Relaxed structures: Cs4NaLiSb2Cl12

A uniaxial stress strained Cs4NaLiSb2Cl12 along [001]. Positive strain is tensile. The atoms and the rest of the lattice relaxed, so that the only stress is the imposed one.

Cs4NaLiSb2Cl12 (I4/mmm), relaxed in PBEsol (Quantum ESPRESSO):
{"group": "I4/mmm", "cell": {"a": 10.633, "c": 10.576}, "sites": [["Cl", "4d", 0, 0.5, 0.25], ["Cl", "4e", 0, 0, 0.2671], ["Cl", "8i", 0, 0.256, 0], ["Cl", "8j", 0, 0.2553, 0.5], ["Cs", "8f", 0.25, 0.25, 0.25], ["Li", "2b", 0, 0, 0.5], ["Na", "2a", 0, 0, 0], ["Sb", "4c", 0, 0.5, 0]]}

Cs4NaLiSb2Cl12 (I4/mmm), -1% uniaxial strain along [001], relaxed in PBEsol (Quantum ESPRESSO):
{"group": "I4/mmm", "cell": {"a": 10.659, "c": 10.47}, "sites": [["Cl", "4d", 0, 0.5, 0.25], ["Cl", "4e", 0, 0, 0.2671], ["Cl", "8i", 0, 0.2563, 0], ["Cl", "8j", 0, 0.2557, 0.5], ["Cs", "8f", 0.25, 0.25, 0.25], ["Li", "2b", 0, 0, 0.5], ["Na", "2a", 0, 0, 0], ["Sb", "4c", 0, 0.5, 0]]}

Cs4NaLiSb2Cl12 (I4/mmm), -2% uniaxial strain along [001], relaxed in PBEsol (Quantum ESPRESSO):
{"group": "I4/mmm", "cell": {"a": 10.686, "c": 10.365}, "sites": [["Cl", "4d", 0, 0.5, 0.25], ["Cl", "4e", 0, 0, 0.2671], ["Cl", "8i", 0, 0.2565, 0], ["Cl", "8j", 0, 0.2561, 0.5], ["Cs", "8f", 0.25, 0.25, 0.25], ["Li", "2b", 0, 0, 0.5], ["Na", "2a", 0, 0, 0], ["Sb", "4c", 0, 0.5, 0]]}

Cs4NaLiSb2Cl12 (I4/mmm), -3% uniaxial strain along [001], relaxed in PBEsol (Quantum ESPRESSO):
{"group": "I4/mmm", "cell": {"a": 10.715, "c": 10.259}, "sites": [["Cl", "4d", 0, 0.5, 0.25], ["Cl", "4e", 0, 0, 0.267], ["Cl", "8i", 0, 0.2568, 0], ["Cl", "8j", 0, 0.2566, 0.5], ["Cs", "8f", 0.25, 0.25, 0.25], ["Li", "2b", 0, 0, 0.5], ["Na", "2a", 0, 0, 0], ["Sb", "4c", 0, 0.5, 0]]}

Cs4NaLiSb2Cl12 (I4/mmm), -3% uniaxial strain along [001], other dimensions held, relaxed in PBEsol (Quantum ESPRESSO):
{"group": "I4/mmm", "cell": {"a": 10.633, "c": 10.259}, "sites": [["Cl", "4d", 0, 0.5, 0.25], ["Cl", "4e", 0, 0, 0.2665], ["Cl", "8i", 0, 0.2558, 0], ["Cl", "8j", 0, 0.255, 0.5], ["Cs", "8f", 0.25, 0.25, 0.25], ["Li", "2b", 0, 0, 0.5], ["Na", "2a", 0, 0, 0], ["Sb", "4c", 0, 0.5, 0]]}
